Tetragonal CrHfN2 from first principles

This crystal was derived from CrZrN2 (P4/mmm; itself made from ZrTiN2 by substitution) by replacing Zr by Hf.

VASP relaxed the cell in PBEsol, with PBE PAW potentials (N, Cr_pv, Hf_pv), a 520 eV cutoff, Gaussian smearing of 0.1 eV. That geometry also served for MS2 (GPAW). A copy was also relaxed with the machine-learned potential SevenNet-l3i5.

Computing times, on virtual CPUs of a shared server
Method | k-points | One run
PBEsol (VASP) | 13×13×9 | not given
MS2 (GPAW) | 13×13×9 | 4.1 min on 8 CPUs
HSE06 (VASP) | 7×7×5 | not given
SevenNet-l3i5 | n/a | under 1 s on 1 CPU
One run is the wall time to compute the 4-atom cell from scratch, at fixed geometry with those k-points, plus any analysis of its bands, orbitals and charges, which differs between methods.

The Fermi velocity is from interpolated bands, which at times puts it 10 to 20% too low. The density of states is a broadened average over interpolated bands, and can be 20% or more from the value at the Fermi level itself. Bulk CrHfN2 was computed with parallel spins. At its relaxed geometry under PBEsol, the lower of two antiparallel starts ends about 95 meV per magnetic atom higher, and no other order was tried.

data_CrHfN2
_symmetry_space_group_name_H-M 'P4/mmm'
_symmetry_Int_Tables_number 123
_cell_length_a 3.083
_cell_length_b 3.083
_cell_length_c 4.317
_cell_angle_alpha 90
_cell_angle_beta 90
_cell_angle_gamma 90
loop_
_atom_site_label
_atom_site_fract_x
_atom_site_fract_y
_atom_site_fract_z
N1 0 0 0.5
N2 0.5 0.5 0
Cr1 0.5 0.5 0.5
Hf1 0 0 0

Property | PBEsol | SevenNet-l3i5 | MS2
Formation energy (eV/atom) | −1.257 | −1.088 | n/a
Spin moment per atom (μB) | 0.70 | n/a | 0.64
Volume per atom (Å³) | 10.26 | 10.59 | n/a
Bulk modulus (GPa) | n/a | 240 | n/a
Density of states at E_F (states/eV per atom) | 0.33 | n/a | 0.30
Mean Fermi velocity (10⁵ m/s) | 6.1 | n/a | 6.5

It has no band gap in PBEsol, and the states at the Fermi level are mainly Cr d.

At 0 K, SevenNet-l3i5 finds it unstable, with imaginary vibration at the zone centre (down to 131i cm⁻¹).